Relaxed structures: CdHg3SeTe3

One point defect at a time was put into CdHg3SeTe3: Se vacancy; Hg-on-Se antisite; Se interstitial. The perfect cell has 32 atoms. Its lattice was held, and the atoms relaxed.

CdHg3SeTe3 (Amm2), relaxed in r2SCAN+rVV10:
{"group": "Amm2", "cell": {"a": 4.544, "b": 9.092, "c": 12.853}, "sites": [["Cd", "2b", 0.5, 0, 0.0118], ["Hg", "2b", 0.5, 0, 0.4971], ["Hg", "4d", 0, 0.2418, 0.2461], ["Se", "2a", 0, 0, 0.1241], ["Te", "2a", 0, 0, 0.6244], ["Te", "4e", 0.5, 0.2463, 0.8752]]}

A neutral Se vacancy in CdHg3SeTe3 (Amm2), 32-atom cell, relaxed in r2SCAN:
{"group": "Imm2", "cell": {"a": 9.151, "b": 18.301, "c": 12.938}, "sites": [["Cd", "4d", 0, 0.1183, 0.9899], ["Cd", "4d", 0, 0.3385, 0.0208], ["Hg", "4c", 0.1522, 0.5, 0.7709], ["Hg", "4c", 0.2424, 0.5, 0.2546], ["Hg", "4d", 0, 0.1168, 0.4731], ["Hg", "4d", 0, 0.371, 0.5144], ["Hg", "8e", 0.2454, 0.2499, 0.7474], ["Se", "2a", 0, 0, 0.8684], ["Se", "4d", 0, 0.2413, 0.8726], ["Te", "2a", 0, 0, 0.3409], ["Te", "2b", 0, 0.5, 0.3847], ["Te", "4d", 0, 0.254, 0.3733], ["Te", "8e", 0.2399, 0.1235, 0.619], ["Te", "8e", 0.2445, 0.1202, 0.1313]]}

A neutral Se vacancy in CdHg3SeTe3 (Amm2), 32-atom cell, relaxed in PBEsol:
{"group": "Imm2", "cell": {"a": 9.066, "b": 18.134, "c": 12.816}, "sites": [["Cd", "4d", 0, 0.1611, 0.9791], ["Cd", "4d", 0, 0.3817, 0.0083], ["Hg", "4c", 0.1537, 0, 0.2293], ["Hg", "4c", 0.245, 0, 0.7461], ["Hg", "4d", 0, 0.1279, 0.487], ["Hg", "4d", 0, 0.3838, 0.5274], ["Hg", "8e", 0.2446, 0.2502, 0.2518], ["Se", "2b", 0, 0.5, 0.131], ["Se", "4d", 0, 0.2592, 0.1273], ["Te", "2a", 0, 0, 0.6168], ["Te", "2b", 0, 0.5, 0.6627], ["Te", "4d", 0, 0.246, 0.6267], ["Te", "8e", 0.2386, 0.3763, 0.3812], ["Te", "8e", 0.2449, 0.3803, 0.8678]]}

A neutral Se vacancy in CdHg3SeTe3 (Amm2), 32-atom cell, relaxed in r2SCAN+rVV10:
{"group": "Imm2", "cell": {"a": 9.092, "b": 18.176, "c": 12.853}, "sites": [["Cd", "4d", 0, 0.1596, 0.0169], ["Cd", "4d", 0, 0.3817, 0.9914], ["Hg", "4c", 0.1529, 0, 0.7794], ["Hg", "4c", 0.2426, 0, 0.2551], ["Hg", "4d", 0, 0.129, 0.5164], ["Hg", "4d", 0, 0.3822, 0.4706], ["Hg", "8e", 0.245, 0.2508, 0.7453], ["Se", "2b", 0, 0.5, 0.8685], ["Se", "4d", 0, 0.2596, 0.8715], ["Te", "2a", 0, 0, 0.3855], ["Te", "2b", 0, 0.5, 0.3386], ["Te", "4d", 0, 0.2444, 0.3723], ["Te", "8e", 0.2397, 0.3774, 0.6169], ["Te", "8e", 0.2444, 0.3814, 0.1339]]}

A neutral Hg-on-Se antisite in CdHg3SeTe3 (Amm2), 32-atom cell, relaxed in r2SCAN:
32
Lattice="0 -9.1512 0 9.1504 -4.5756 6.469 -9.1504 4.5756 6.469" pbc="T T T"
Hg -0.989 -0.913 1.713
Te -0.046 -4.838 1.754
Hg 1.044 -7.838 2.01
Hg 4.464 -7.006 3.348
Hg -4.512 -6.678 3.631
Hg -0.026 -2.901 3.739
Te -1.97 -6.769 4.662
Te 2.09 -6.668 4.771
Te 6.837 -11.252 4.917
Te -6.742 -2.007 4.85
Te -2.415 -2.283 5.027
Te 2.347 -2.199 4.966
Cd 6.236 -4.446 6.288
Hg 2.257 -8.866 6.429
Hg -2.41 0.279 6.38
Cd -6.466 -4.306 6.458
Hg 6.88 -8.872 6.63
Cd -2.206 -4.697 6.611
Hg -6.981 0.292 6.631
Cd 2.265 -4.533 6.681
Te -0.061 -9.078 8.048
Te 4.51 -9.11 8.116
Se -4.419 -4.578 8.132
Te -4.594 -0.026 8.108
Se 0.013 -4.656 8.15
Se 4.45 -4.362 8.203
Hg -0.002 -2.351 9.425
Hg 4.644 -6.699 9.508
Hg -4.572 -6.844 9.638
Hg 0.057 -6.96 9.881
Te -2.277 -2.188 11.26
Te 2.156 -2.059 11.392

A neutral Hg-on-Se antisite in CdHg3SeTe3 (Amm2), 32-atom cell, relaxed in PBEsol:
32
Lattice="0 -9.0663 0 9.0671 -4.5331 6.4082 -9.0671 4.5331 6.4082" pbc="T T T"
Hg -0.821 -1.013 1.552
Te -0.044 -4.818 1.778
Hg 0.975 -7.72 2.01
Hg 4.4 -6.859 3.265
Hg -4.437 -6.657 3.48
Hg -0.041 -2.829 3.702
Te -1.929 -6.663 4.608
Te 2.031 -6.608 4.706
Te -6.719 -2.03 4.81
Te 6.789 -11.18 4.859
Te 2.329 -2.191 4.931
Te -6.868 2.45 4.899
Te -2.397 -2.225 4.999
Hg 2.214 -8.8 6.348
Cd 6.224 -4.425 6.262
Hg -2.32 0.308 6.328
Cd -6.469 -4.3 6.43
Cd -2.218 -4.63 6.547
Hg 6.814 -8.885 6.569
Cd 2.231 -4.503 6.62
Hg -6.92 0.214 6.563
Te -0.046 -9.003 7.999
Te 4.451 -9.012 8.036
Te -4.53 0.012 8.014
Se -4.407 -4.511 8.069
Se -0.008 -4.535 8.08
Se 4.413 -4.348 8.134
Hg 4.596 -6.651 9.482
Hg 0.001 -2.285 9.501
Hg -4.539 -6.748 9.561
Hg 0.043 -6.779 9.674
Te -2.301 -2.211 11.187

A neutral Hg-on-Se antisite in CdHg3SeTe3 (Amm2), 32-atom cell, relaxed in r2SCAN+rVV10:
32
Lattice="0 -9.0918 0 9.0881 -4.5459 6.4264 -9.0881 4.5459 6.4264" pbc="T T T"
Hg -1.002 -0.974 1.687
Te -0.072 -4.827 1.757
Hg 0.997 -7.832 2.012
Hg 4.442 -7.045 3.323
Hg -4.49 -6.661 3.628
Hg 0.004 -2.887 3.727
Te -1.923 -6.741 4.573
Te 2.073 -6.586 4.704
Te -6.666 -1.962 4.833
Te 6.81 -11.131 4.898
Te 2.346 -2.138 4.95
Te -2.38 -2.261 5.012
Cd 6.203 -4.372 6.254
Hg -2.456 0.322 6.334
Hg 2.215 -8.734 6.406
Cd -6.428 -4.259 6.42
Cd -2.17 -4.688 6.538
Hg 6.824 -8.733 6.598
Cd 2.265 -4.477 6.63
Hg -6.969 0.337 6.607
Te -0.096 -9.019 7.987
Te 4.463 -9.063 8.061
Se 0.025 -4.68 8.087
Se -4.376 -4.597 8.061
Te -4.589 -0.056 8.062
Se 4.426 -4.331 8.168
Hg 0.004 -2.371 9.298
Hg 4.653 -6.674 9.449
Hg -4.521 2.249 9.601
Hg 0.088 -6.968 9.863
Te -2.248 -2.129 11.162
Te 2.114 -2.023 11.305

A neutral Se interstitial in CdHg3SeTe3 (Amm2), 32-atom cell, relaxed in r2SCAN:
33
Lattice="0 -9.1512 0 9.1504 -4.5756 6.469 -9.1504 4.5756 6.469" pbc="T T T"
Te -0.448 -4.573 1.68
Se -0.006 -0.007 1.663
Hg 0.289 -6.904 3.124
Hg 0.098 -2.297 3.22
Hg -4.591 -2.312 3.303
Te 2.533 -6.858 4.761
Te -2.129 -6.737 4.758
Te 2.293 -2.183 4.925
Te -2.31 -2.145 4.884
Te -6.938 -2.204 4.973
Te 6.795 -11.298 5.087
Te -6.067 2.357 5.441
Hg 1.676 -8.938 6.396
Cd 2.314 -4.589 6.425
Hg -7.478 0.181 6.445
Hg -2.813 0.254 6.367
Hg 6.136 -8.745 6.482
Cd -2.459 -4.469 6.495
Cd 6.86 -4.578 6.582
Cd -6.791 -4.361 6.921
Se -0.049 -4.991 7.769
Se 4.54 -4.689 8.032
Te -0.482 0.043 8.053
Te 4.081 -9.19 8.181
Te -4.91 0.031 8.159
Se -4.454 -4.467 8.255
Hg 0.508 -2.978 9.073
Hg 4.978 -11.599 9.361
Hg -4.454 -6.828 9.723
Hg -4.076 -2.178 9.68
Hg -0.124 -7.015 9.866
Se 1.412 -1.048 10.318
Te -1.918 -2.26 11.364

A neutral Se interstitial in CdHg3SeTe3 (Amm2), 32-atom cell, relaxed in PBEsol:
33
Lattice="0 -9.0663 0 9.0671 -4.5331 6.4082 -9.0671 4.5331 6.4082" pbc="T T T"
Te -0.366 -4.527 1.634
Se -0.028 -0.002 1.644
Hg 0.24 -6.846 3.112
Hg 0.032 -2.247 3.185
Te 2.463 -6.772 4.749
Te -2.107 -6.679 4.727
Te 2.249 -2.185 4.849
Te -2.31 -2.15 4.827
Te -6.881 -2.203 4.873
Te 6.709 -11.239 4.974
Te -5.953 2.349 5.387
Hg -2.697 0.21 6.324
Hg 1.801 -8.919 6.373
Hg 6.246 -8.812 6.437
Cd 2.274 -4.523 6.405
Cd -2.472 -4.446 6.435
Hg -7.256 0.119 6.407
Cd 6.803 -4.55 6.498
Cd -6.778 -4.313 6.807
Se -0.082 -4.882 7.717
Se 4.505 -4.637 7.941
Te -0.398 0.052 7.986
Te 4.113 -9.112 8.1
Te -4.81 0.018 8.076
Se -4.469 -4.41 8.161
Hg 0.361 -2.861 9.068
Hg 4.847 -2.452 9.353
Hg 4.498 -6.785 9.629
Hg -4.49 -6.72 9.586
Hg -0.138 -6.835 9.704
Hg -4.143 -2.203 9.668
Se 1.403 -0.951 10.257
Te -1.919 -2.255 11.239

A neutral Se interstitial in CdHg3SeTe3 (Amm2), 32-atom cell, relaxed in r2SCAN+rVV10:
33
Lattice="0 -9.0918 0 9.0881 -4.5459 6.4264 -9.0881 4.5459 6.4264" pbc="T T T"
Te -0.53 -4.569 1.678
Se 0.016 -0.044 1.66
Hg 0.361 -6.864 3.059
Hg 0.154 -2.35 3.211
Hg -4.533 -2.343 3.298
Te 2.582 -6.84 4.711
Te -2.081 -6.7 4.71
Te -2.271 -2.107 4.868
Te 2.29 -2.128 4.942
Te -6.882 -2.16 4.956
Te 6.766 -11.172 5.106
Te -6.006 2.332 5.407
Hg -2.892 0.289 6.317
Hg 1.519 -8.783 6.352
Hg 5.928 -8.56 6.429
Cd 2.326 -4.568 6.355
Cd -2.431 -4.441 6.437
Hg -7.544 0.247 6.372
Cd 6.846 -4.531 6.531
Cd -6.723 -4.314 6.882
Se -0.026 -4.996 7.702
Se 4.532 -4.696 7.97
Te -0.572 0.018 8.044
Te 3.958 -9.154 8.145
Te -4.949 0.009 8.132
Se -4.395 -4.471 8.211
Hg 0.563 -2.978 8.978
Hg 4.985 -11.54 9.26
Hg -3.917 -2.17 9.536
Hg -4.393 -6.839 9.709
Hg -0.124 -6.963 9.82
Se 1.409 -1.034 10.245
Te -1.828 -2.263 11.301
